Computed properties of TiSn4C5 (P3m1)

TiSn4C5 was built from WSi4C5 (P3m1; itself made from SiC by substitution) by replacing Si by Sn, then replacing W by Ti.

r2SCAN: meta-GGA DFT (VASP), gave the structure
HSE06: hybrid DFT (VASP), at the r2SCAN geometry
PBEsol: plane-wave DFT (VASP), relaxed for itself

Computing times, on virtual CPUs of a shared Intel Xeon server
Method | k-points | One run
r2SCAN (VASP) | 10×10×2 | not given
PBEsol (VASP) | 10×10×2 | not given
r2SCAN+SOC (VASP) | 10×10×2 | not given
r2SCAN+rVV10 (VASP) | 10×10×2 | not given
HSE06 (VASP) | 10×10×2 | not given
PBEsol+DMFT (w2dynamics) | 12×12×2 | 6.6 min on 8 CPUs
One run is the wall time to compute the 10-atom cell from scratch, at fixed geometry with those k-points, plus any analysis of its bands, orbitals and charges, which differs between methods. HSE06 (VASP) takes its exact exchange from every second k-point along each axis. DMFT's k-points and times are for primitive cells, which can have fewer atoms, and one run covers its bands and all the iterations of its loop.

The HSE06 k-mesh misses a band edge, which was reached by a step of 0.11 eV along the r2SCAN bands. The formation energy's elemental references include diamond-cubic C. Optical values are for the mean permittivity over polarisations, from direct transitions, broadened by 0.1 eV or more, and lack excitons, local fields and phonons. They have a k-mesh of their own (14×14×4), which can leave them a few per cent off. For HSE06 they come from the transitions of r2SCAN, all moved by the difference between the direct gaps, which can jump by a few tenths of an eV where that gap changes its k-point or its bands. The onset of absorption is not the band gap. In tests on known crystals, it was typically 23% too low in PBEsol and 8% too low in r2SCAN, but 9% too high with the hybrid HSE06.

The crystal is trigonal (P3m1). Its primitive cell in JSON:
{"lattice_angstrom": [[3.5334, 0.0, 0.0], [-1.7667, 3.06, 0.0], [0.0, 0.0, 14.317]], "species": ["C", "C", "C", "C", "C", "Sn", "Sn", "Sn", "Sn", "Ti"], "fractional": [[0.0, 0.0, 0.9498], [0.6667, 0.3333, 0.3616], [0.3333, 0.6667, 0.154], [0.0, 0.0, 0.5412], [0.3333, 0.6667, 0.7454], [0.0, 0.0, 0.7971], [0.3333, 0.6667, 0.0016], [0.6667, 0.3333, 0.2074], [0.3333, 0.6667, 0.5922], [0.0, 0.0, 0.3996]]}

At 0 K, the machine-learned potential PET-OMat-S finds no imaginary vibration in a supercell of 40 atoms. In r2SCAN it is unstable against its elements.

Property | r2SCAN | HSE06 | PBEsol
Band gap (eV) | 1.07 | 1.55 | 0.91
Formation energy (eV/atom) | 0.507 | n/a | 0.601
Volume per atom (Å³) | 15.48 | n/a | 15.28
Onset of strong absorption (10 per μm), in eV | 2.31 | 2.89 | 2.06

In r2SCAN the gap is indirect; the valence edge is mainly C p; the conduction edge is mainly Ti d. Dynamical mean-field theory (PBEsol+DMFT in w2dynamics; U = 3.7 eV and J = 0.57 eV on Ti d) describes the paramagnet at 600 K. Such results depend on U and J, and a gap is typically 0.6 eV off. The paramagnet is an insulator, whose states are 4% Ti d just below the gap and 64% just above. It has a gap of about 0.9 eV and no large unscreened d moment.